NaSeO2F (P21/m)

NaSeO2F was modelled from KSeO2F (P21/m) by replacing K by Na.

VASP relaxed the cell in r2SCAN, with PBE PAW potentials (O, F, Na_pv, Se), a 520 eV cutoff, Gaussian smearing of 0.02 eV. That geometry also served for the hybrid HSE06 (VASP). A copy was also relaxed with PBEsol (GPAW).

Computing times, on virtual CPUs of a shared AMD EPYC server
Method | k-points | One run
r2SCAN (VASP) | 6×4×4 | not given
r2SCAN (GPAW) | 6×4×4 | 4.2 min on 6 CPUs
PBEsol (GPAW) | 6×4×4 | 3.9 min on 2 CPUs
mBJ (VASP) | 6×4×4 | not given
PBEsol0 (VASP) | 3×2×2 | not given
HSE06 (VASP) | 3×2×2 | not given
HSE06+BSE (VASP) | 6×4×4 | not given
One run is the wall time to compute the 10-atom cell from scratch, at fixed geometry with those k-points, plus any analysis of its bands, orbitals and charges, which differs between methods. The time of a method with +BSE in its name includes its semilocal bands and screening, but not the run whose gap it borrows.

An atom moved by 0.9 Å as the cell relaxed, so its bonds may not be those that it was built with. The cell's proportions changed by 42% as it relaxed. A machine-learned potential finds that this structure, once disturbed, distorts and gains at least 11 meV per atom.

The crystal is monoclinic (P21/m). Its primitive cell in POSCAR format:
NaSeO2F
1.0
3.6516 0 0.4212
0 5.773 0
-1.1274 0 6.8791
O F Na Se
4 2 2 2
Direct
0.2818 0.0244 0.6824
0.7182 0.9756 0.3176
0.7182 0.5244 0.3176
0.2818 0.4756 0.6824
0.2073 0.25 0.0176
0.7927 0.75 0.9824
0.1995 0.25 0.3517
0.8005 0.75 0.6483
0.4685 0.25 0.7955
0.5315 0.75 0.2045

At 0 K, the machine-learned potential SevenNet-0 finds it unstable against strain.

Band gap (eV): r2SCAN gives 3.96, HSE06 gives 5.06, PBEsol gives 3.53
Formation energy (eV/atom): r2SCAN gives −1.603, PBEsol gives −1.491
Volume per atom (Å³): r2SCAN gives 14.78, PBEsol gives 14.96
Harmonic-mean electron mass (m_e): r2SCAN gives 1.682, PBEsol gives 1.674

In r2SCAN the gap is indirect; the valence edge is mainly O p. mBJ in the program VASP disagrees on the harmonic-mean electron mass, giving 2.961 m_e. SOGGA11 in the program VASP disagrees on the harmonic-mean electron mass, giving 2.381 m_e. Excitons were added by the Bethe-Salpeter equation (HSE06+BSE, in VASP), on r2SCAN bands moved rigidly to the gap of HSE06. In tests, such excitons' binding energies lay 10 to 90% above those of published calculations. The ions are held still. In a polar crystal their screening weakens the real binding, at times severalfold if it is well under 1 eV. HSE06's gap is often 1 to 3 eV too narrow in a wide-gap crystal, and about 1 eV in a thin film, which puts the excitons too low by as much, and an index up to 15% too high. In HSE06+BSE, the lowest direct exciton's binding energy is 3.13 eV and the lowest bright exciton's energy is 2.64 eV. The binding energy counts from the smallest direct gap, and that exciton is dark or weak.